Relaxed structures: MgHgZn2Te4

In MgHgZn2Te4, one Zn atom in 8 (site 1 of 2) was replaced by Li, B or Ga. All runs used one cell of 32 atoms, in which the atoms and the lattice relaxed.

MgHgZn2Te4 (I-4), relaxed in SOGGA11 (VASP):
{"group": "I-4", "cell": {"a": 6.512, "c": 12.819}, "sites": [["Hg", "2b", 0, 0, 0.5], ["Mg", "2c", 0, 0.5, 0.25], ["Te", "8g", 0.2285, 0.7541, 0.8731], ["Zn", "2a", 0, 0, 0], ["Zn", "2d", 0, 0.5, 0.75]]}

MgHgZn2Te4 (I-4), relaxed in r2SCAN+rVV10 (our DFT code):
{"group": "I-4", "cell": {"a": 6.336, "c": 12.34}, "sites": [["Hg", "2b", 0, 0, 0.5], ["Mg", "2c", 0, 0.5, 0.25], ["Te", "8g", 0.2275, 0.7534, 0.8731], ["Zn", "2a", 0, 0, 0], ["Zn", "2d", 0, 0.5, 0.75]]}

Li substituting for Zn (site 1 of 2) in MgHgZn2Te4 (I-4), 1 in 8, relaxed in r2SCAN (our DFT code):
{"group": "I-4", "cell": {"a": 8.979, "c": 25.025}, "sites": [["Hg", "4e", 0, 0, 0.247], ["Hg", "4f", 0, 0.5, 0.0043], ["Li", "2a", 0, 0, 0], ["Mg", "8g", 0.2478, 0.7496, 0.3752], ["Te", "8g", 0.0087, 0.2595, 0.3116], ["Te", "8g", 0.0094, 0.761, 0.5627], ["Te", "8g", 0.0104, 0.2652, 0.8143], ["Te", "8g", 0.0108, 0.7613, 0.0658], ["Zn", "2b", 0, 0, 0.5], ["Zn", "2c", 0, 0.5, 0.25], ["Zn", "2d", 0, 0.5, 0.75], ["Zn", "8g", 0.2455, 0.2497, 0.375]]}

Li substituting for Zn (site 1 of 2) in MgHgZn2Te4 (I-4), 1 in 8, relaxed in PBEsol (our DFT code):
{"group": "I-4", "cell": {"a": 8.922, "c": 24.754}, "sites": [["Hg", "4e", 0, 0, 0.2469], ["Hg", "4f", 0, 0.5, 0.0039], ["Li", "2a", 0, 0, 0], ["Mg", "8g", 0.2476, 0.7488, 0.3755], ["Te", "8g", 0.0095, 0.2591, 0.3114], ["Te", "8g", 0.0102, 0.7606, 0.5624], ["Te", "8g", 0.0113, 0.265, 0.8143], ["Te", "8g", 0.0123, 0.7617, 0.0651], ["Zn", "2b", 0, 0, 0.5], ["Zn", "2c", 0, 0.5, 0.25], ["Zn", "2d", 0, 0.5, 0.75], ["Zn", "8g", 0.2454, 0.2495, 0.375]]}

Li substituting for Zn (site 1 of 2) in MgHgZn2Te4 (I-4), 1 in 8, relaxed in r2SCAN+rVV10 (our DFT code):
{"group": "I-4", "cell": {"a": 8.933, "c": 24.849}, "sites": [["Hg", "4e", 0, 0, 0.2468], ["Hg", "4f", 0, 0.5, 0.0042], ["Li", "2a", 0, 0, 0], ["Mg", "8g", 0.2479, 0.7492, 0.3754], ["Te", "8g", 0.0086, 0.2594, 0.3116], ["Te", "8g", 0.0094, 0.7609, 0.5626], ["Te", "8g", 0.0106, 0.2653, 0.8144], ["Te", "8g", 0.0113, 0.762, 0.0654], ["Zn", "2b", 0, 0, 0.5], ["Zn", "2c", 0, 0.5, 0.25], ["Zn", "2d", 0, 0.5, 0.75], ["Zn", "8g", 0.2453, 0.2496, 0.375]]}

Li substituting for Zn (site 1 of 2) in MgHgZn2Te4 (I-4), 1 in 8, relaxed in HSE06 (our DFT code):
{"group": "I-4", "cell": {"a": 8.942, "c": 25.339}, "sites": [["Hg", "4e", 0, 0, 0.2473], ["Hg", "4f", 0, 0.5, 0.0038], ["Li", "2a", 0, 0, 0], ["Mg", "8g", 0.2478, 0.7492, 0.3753], ["Te", "8g", 0.0079, 0.2585, 0.3117], ["Te", "8g", 0.0083, 0.7597, 0.5626], ["Te", "8g", 0.0091, 0.2637, 0.8141], ["Te", "8g", 0.0096, 0.7613, 0.0653], ["Zn", "2b", 0, 0, 0.5], ["Zn", "2c", 0, 0.5, 0.25], ["Zn", "2d", 0, 0.5, 0.75], ["Zn", "8g", 0.246, 0.2503, 0.3751]]}

B substituting for Zn (site 1 of 2) in MgHgZn2Te4 (I-4), 1 in 8, relaxed in r2SCAN (our DFT code):
{"group": "I-4", "cell": {"a": 9.044, "c": 24.146}, "sites": [["B", "2a", 0, 0, 0], ["Hg", "4e", 0, 0, 0.2602], ["Hg", "4f", 0, 0.5, 0.0029], ["Mg", "8g", 0.2438, 0.7526, 0.8774], ["Te", "8g", 0.0069, 0.2574, 0.8107], ["Te", "8g", 0.0086, 0.7908, 0.0556], ["Te", "8g", 0.01, 0.7631, 0.5634], ["Te", "8g", 0.0127, 0.2733, 0.3197], ["Zn", "2b", 0, 0, 0.5], ["Zn", "2c", 0, 0.5, 0.25], ["Zn", "2d", 0, 0.5, 0.75], ["Zn", "8g", 0.2362, 0.2467, 0.8777]]}

B substituting for Zn (site 1 of 2) in MgHgZn2Te4 (I-4), 1 in 8, relaxed in PBEsol (our DFT code):
{"group": "I-4", "cell": {"a": 8.983, "c": 23.915}, "sites": [["B", "2a", 0, 0, 0], ["Hg", "4e", 0, 0, 0.2605], ["Hg", "4f", 0, 0.5, 0.0018], ["Mg", "8g", 0.2441, 0.7529, 0.8773], ["Te", "8g", 0.0073, 0.2565, 0.8102], ["Te", "8g", 0.0091, 0.79, 0.0551], ["Te", "8g", 0.0113, 0.763, 0.5633], ["Te", "8g", 0.0143, 0.2733, 0.3197], ["Zn", "2b", 0, 0, 0.5], ["Zn", "2c", 0, 0.5, 0.25], ["Zn", "2d", 0, 0.5, 0.75], ["Zn", "8g", 0.2352, 0.2452, 0.8777]]}

B substituting for Zn (site 1 of 2) in MgHgZn2Te4 (I-4), 1 in 8, relaxed in r2SCAN+rVV10 (our DFT code):
{"group": "I-4", "cell": {"a": 9.008, "c": 23.917}, "sites": [["B", "2a", 0, 0, 0], ["Hg", "4e", 0, 0, 0.2612], ["Hg", "4f", 0, 0.5, 0.0038], ["Mg", "8g", 0.2437, 0.7524, 0.8773], ["Te", "8g", 0.0067, 0.2566, 0.8103], ["Te", "8g", 0.0084, 0.7908, 0.0557], ["Te", "8g", 0.0102, 0.7623, 0.5632], ["Te", "8g", 0.0132, 0.2738, 0.3201], ["Zn", "2b", 0, 0, 0.5], ["Zn", "2c", 0, 0.5, 0.25], ["Zn", "2d", 0, 0.5, 0.75], ["Zn", "8g", 0.2352, 0.2463, 0.8778]]}

B substituting for Zn (site 1 of 2) in MgHgZn2Te4 (I-4), 1 in 8, relaxed in HSE06 (our DFT code):
{"group": "I-4", "cell": {"a": 8.987, "c": 24.531}, "sites": [["B", "2a", 0, 0, 0], ["Hg", "4e", 0, 0, 0.2589], ["Hg", "4f", 0, 0.5, 0.0054], ["Mg", "8g", 0.2439, 0.7524, 0.8778], ["Te", "8g", 0.0057, 0.256, 0.8108], ["Te", "8g", 0.0079, 0.7915, 0.0552], ["Te", "8g", 0.0088, 0.7599, 0.5628], ["Te", "8g", 0.011, 0.2708, 0.3189], ["Zn", "2b", 0, 0, 0.5], ["Zn", "2c", 0, 0.5, 0.25], ["Zn", "2d", 0, 0.5, 0.75], ["Zn", "8g", 0.2369, 0.2479, 0.8776]]}

Ga substituting for Zn (site 1 of 2) in MgHgZn2Te4 (I-4), 1 in 8, spin-polarized, relaxed in r2SCAN (our DFT code):
{"group": "I-4", "cell": {"a": 9.074, "c": 24.754}, "sites": [["Ga", "2a", 0, 0, 0], ["Hg", "4e", 0, 0, 0.2513], ["Hg", "4f", 0, 0.5, 0.5026], ["Mg", "8g", 0.2484, 0.2504, 0.6255], ["Te", "8g", 0.0089, 0.263, 0.8131], ["Te", "8g", 0.0097, 0.7654, 0.564], ["Te", "8g", 0.0099, 0.2648, 0.3139], ["Te", "8g", 0.0103, 0.7607, 0.0637], ["Zn", "2b", 0, 0, 0.5], ["Zn", "2c", 0, 0.5, 0.25], ["Zn", "2d", 0, 0.5, 0.75], ["Zn", "8g", 0.2476, 0.7483, 0.626]]}

Ga substituting for Zn (site 1 of 2) in MgHgZn2Te4 (I-4), 1 in 8, spin-polarized, relaxed in PBEsol (our DFT code):
{"group": "I-4", "cell": {"a": 9.017, "c": 24.519}, "sites": [["Ga", "2a", 0, 0, 0], ["Hg", "4e", 0, 0, 0.2513], ["Hg", "4f", 0, 0.5, 0.5026], ["Mg", "8g", 0.248, 0.2506, 0.6257], ["Te", "8g", 0.01, 0.2624, 0.8128], ["Te", "8g", 0.0108, 0.2642, 0.3136], ["Te", "8g", 0.0108, 0.7648, 0.5637], ["Te", "8g", 0.011, 0.7593, 0.0638], ["Zn", "2b", 0, 0, 0.5], ["Zn", "2c", 0, 0.5, 0.25], ["Zn", "2d", 0, 0.5, 0.75], ["Zn", "8g", 0.2477, 0.7484, 0.626]]}

Ga substituting for Zn (site 1 of 2) in MgHgZn2Te4 (I-4), 1 in 8, spin-polarized, relaxed in SOGGA11 (VASP):
{"group": "I-4", "cell": {"a": 9.26, "c": 25.664}, "sites": [["Ga", "2a", 0, 0, 0], ["Hg", "4e", 0, 0, 0.2503], ["Hg", "4f", 0, 0.5, 0.5024], ["Mg", "8g", 0.2485, 0.2503, 0.6256], ["Te", "8g", 0.0084, 0.2639, 0.3136], ["Te", "8g", 0.0085, 0.2636, 0.8134], ["Te", "8g", 0.0088, 0.7653, 0.5641], ["Te", "8g", 0.0099, 0.7609, 0.064], ["Zn", "2b", 0, 0, 0.5], ["Zn", "2c", 0, 0.5, 0.25], ["Zn", "2d", 0, 0.5, 0.75], ["Zn", "8g", 0.2476, 0.7498, 0.6262]]}

Ga substituting for Zn (site 1 of 2) in MgHgZn2Te4 (I-4), 1 in 8, spin-polarized, relaxed in r2SCAN+rVV10 (our DFT code):
{"group": "I-4", "cell": {"a": 9.036, "c": 24.543}, "sites": [["Ga", "2a", 0, 0, 0], ["Hg", "4e", 0, 0, 0.2517], ["Hg", "4f", 0, 0.5, 0.5027], ["Mg", "8g", 0.2485, 0.2506, 0.6255], ["Te", "8g", 0.0089, 0.2627, 0.813], ["Te", "8g", 0.0099, 0.7655, 0.5641], ["Te", "8g", 0.0101, 0.2651, 0.3141], ["Te", "8g", 0.0103, 0.7608, 0.0636], ["Zn", "2b", 0, 0, 0.5], ["Zn", "2c", 0, 0.5, 0.25], ["Zn", "2d", 0, 0.5, 0.75], ["Zn", "8g", 0.2478, 0.748, 0.6259]]}

Ga substituting for Zn (site 1 of 2) in MgHgZn2Te4 (I-4), 1 in 8, spin-polarized, relaxed in HSE06 (our DFT code):
{"group": "I-4", "cell": {"a": 9.031, "c": 25.127}, "sites": [["Ga", "2a", 0, 0, 0], ["Hg", "4e", 0, 0, 0.2501], ["Hg", "4f", 0, 0.5, 0.5019], ["Mg", "8g", 0.2486, 0.2495, 0.6256], ["Te", "8g", 0.008, 0.2623, 0.8134], ["Te", "8g", 0.0084, 0.2622, 0.3131], ["Te", "8g", 0.0085, 0.7632, 0.5636], ["Te", "8g", 0.0095, 0.7575, 0.0639], ["Zn", "2b", 0, 0, 0.5], ["Zn", "2c", 0, 0.5, 0.25], ["Zn", "2d", 0, 0.5, 0.75], ["Zn", "8g", 0.2473, 0.75, 0.6261]]}
